Relaxed structures: MnCo2Sn

Superlattices of MnCo2Sn and CuCo2Sn were built with (001) interfaces. Each has n planes of Mn and then n of Cu, and n was varied. Each stands free: its atoms and lattice relaxed, so the two kinds of layer share one in-plane lattice. The two pure crystals are given unstrained, in the same structure.

MnCo2Sn (P4/mmm), spin-polarized, relaxed in vdW-DF2 (VASP):
{"group": "P4/mmm", "cell": {"a": 4.225, "c": 3.255}, "sites": [["Co", "2e", 0, 0.5, 0.5], ["Mn", "1a", 0, 0, 0], ["Sn", "1c", 0.5, 0.5, 0]]}

MnCo2Sn (P4/mmm), spin-polarized, relaxed in HSE03 (our DFT code) (doubtful):
{"group": "P4/mmm", "cell": {"a": 4.219, "c": 3.267}, "sites": [["Co", "2e", 0, 0.5, 0.5], ["Mn", "1a", 0, 0, 0], ["Sn", "1c", 0.5, 0.5, 0]]}

MnCo2Sn (P4/mmm), spin-polarized, relaxed in HSE06 (our DFT code) (doubtful):
{"group": "P4/mmm", "cell": {"a": 4.217, "c": 3.263}, "sites": [["Co", "2e", 0, 0.5, 0.5], ["Mn", "1a", 0, 0, 0], ["Sn", "1c", 0.5, 0.5, 0]]}

MnCuCo4Sn2 (P4/mmm), 1 + 1 superlattice, spin-polarized, relaxed in vdW-DF2 (VASP) (doubtful):
{"group": "P4/mmm", "cell": {"a": 4.176, "c": 6.649}, "sites": [["Co", "4i", 0, 0.5, 0.2548], ["Cu", "1a", 0, 0, 0], ["Mn", "1b", 0, 0, 0.5], ["Sn", "1c", 0.5, 0.5, 0], ["Sn", "1d", 0.5, 0.5, 0.5]]}

MnCuCo4Sn2 (P4/mmm), 1 + 1 superlattice, spin-polarized, relaxed in r2SCAN (our DFT code) (doubtful):
{"group": "P4/mmm", "cell": {"a": 4.106, "c": 6.321}, "sites": [["Co", "4i", 0, 0.5, 0.2496], ["Cu", "1a", 0, 0, 0], ["Mn", "1b", 0, 0, 0.5], ["Sn", "1c", 0.5, 0.5, 0], ["Sn", "1d", 0.5, 0.5, 0.5]]}

MnCuCo4Sn2 (P4/mmm), 1 + 1 superlattice, spin-polarized, relaxed in HSE03 (our DFT code) (doubtful):
{"group": "P4/mmm", "cell": {"a": 4.279, "c": 6.541}, "sites": [["Co", "4i", 0, 0.5, 0.2461], ["Cu", "1a", 0, 0, 0], ["Mn", "1b", 0, 0, 0.5], ["Sn", "1c", 0.5, 0.5, 0], ["Sn", "1d", 0.5, 0.5, 0.5]]}

MnCuCo4Sn2 (P4/mmm), 1 + 1 superlattice, spin-polarized, relaxed in HSE06 (our DFT code) (doubtful):
{"group": "P4/mmm", "cell": {"a": 4.278, "c": 6.534}, "sites": [["Co", "4i", 0, 0.5, 0.2459], ["Cu", "1a", 0, 0, 0], ["Mn", "1b", 0, 0, 0.5], ["Sn", "1c", 0.5, 0.5, 0], ["Sn", "1d", 0.5, 0.5, 0.5]]}

MnCuCo4Sn2 (P4/mmm), 2 + 2 superlattice, spin-polarized, relaxed in PBEsol (our DFT code) (doubtful):
{"group": "P4/mmm", "cell": {"a": 3.917, "c": 13.29}, "sites": [["Co", "2e", 0, 0.5, 0.5], ["Co", "2f", 0, 0.5, 0], ["Co", "4i", 0, 0.5, 0.2525], ["Cu", "2g", 0, 0, 0.1247], ["Mn", "2g", 0, 0, 0.374], ["Sn", "2h", 0.5, 0.5, 0.1263], ["Sn", "2h", 0.5, 0.5, 0.3758]]}

MnCuCo4Sn2 (P4/mmm), 2 + 2 superlattice, spin-polarized, relaxed in vdW-DF2 (VASP):
{"group": "P4/mmm", "cell": {"a": 4.186, "c": 13.255}, "sites": [["Co", "2e", 0, 0.5, 0.5], ["Co", "2f", 0, 0.5, 0], ["Co", "4i", 0, 0.5, 0.2534], ["Cu", "2g", 0, 0, 0.1257], ["Mn", "2g", 0, 0, 0.3741], ["Sn", "2h", 0.5, 0.5, 0.126], ["Sn", "2h", 0.5, 0.5, 0.3762]]}

MnCuCo4Sn2 (P4/mmm), 2 + 2 superlattice, spin-polarized, relaxed in r2SCAN (our DFT code) (doubtful):
{"group": "P4/mmm", "cell": {"a": 4.114, "c": 12.558}, "sites": [["Co", "2e", 0, 0.5, 0.5], ["Co", "2f", 0, 0.5, 0], ["Co", "4i", 0, 0.5, 0.249], ["Cu", "2g", 0, 0, 0.1281], ["Mn", "2g", 0, 0, 0.3753], ["Sn", "2h", 0.5, 0.5, 0.1251], ["Sn", "2h", 0.5, 0.5, 0.3754]]}

MnCuCo4Sn2 (P4/mmm), 2 + 2 superlattice, spin-polarized, relaxed in HSE03 (our DFT code) (doubtful):
{"group": "P4/mmm", "cell": {"a": 4.283, "c": 12.82}, "sites": [["Co", "2e", 0, 0.5, 0.5], ["Co", "2f", 0, 0.5, 0], ["Co", "4i", 0, 0.5, 0.2446], ["Cu", "2g", 0, 0, 0.1324], ["Mn", "2g", 0, 0, 0.3809], ["Sn", "2h", 0.5, 0.5, 0.1199], ["Sn", "2h", 0.5, 0.5, 0.3773]]}

MnCuCo4Sn2 (P4/mmm), 2 + 2 superlattice, spin-polarized, relaxed in HSE06 (our DFT code) (doubtful):
{"group": "P4/mmm", "cell": {"a": 4.29, "c": 12.771}, "sites": [["Co", "2e", 0, 0.5, 0.5], ["Co", "2f", 0, 0.5, 0], ["Co", "4i", 0, 0.5, 0.2443], ["Cu", "2g", 0, 0, 0.1317], ["Mn", "2g", 0, 0, 0.3815], ["Sn", "2h", 0.5, 0.5, 0.1198], ["Sn", "2h", 0.5, 0.5, 0.3775]]}

CuCo2Sn (P4/mmm), spin-polarized, relaxed in vdW-DF2 (VASP):
{"group": "P4/mmm", "cell": {"a": 3.94, "c": 3.726}, "sites": [["Co", "2e", 0, 0.5, 0.5], ["Cu", "1a", 0, 0, 0], ["Sn", "1c", 0.5, 0.5, 0]]}

CuCo2Sn (P4/mmm), spin-polarized, relaxed in r2SCAN (our DFT code) (doubtful):
{"group": "P4/mmm", "cell": {"a": 3.699, "c": 3.948}, "sites": [["Co", "2e", 0, 0.5, 0.5], ["Cu", "1a", 0, 0, 0], ["Sn", "1c", 0.5, 0.5, 0]]}
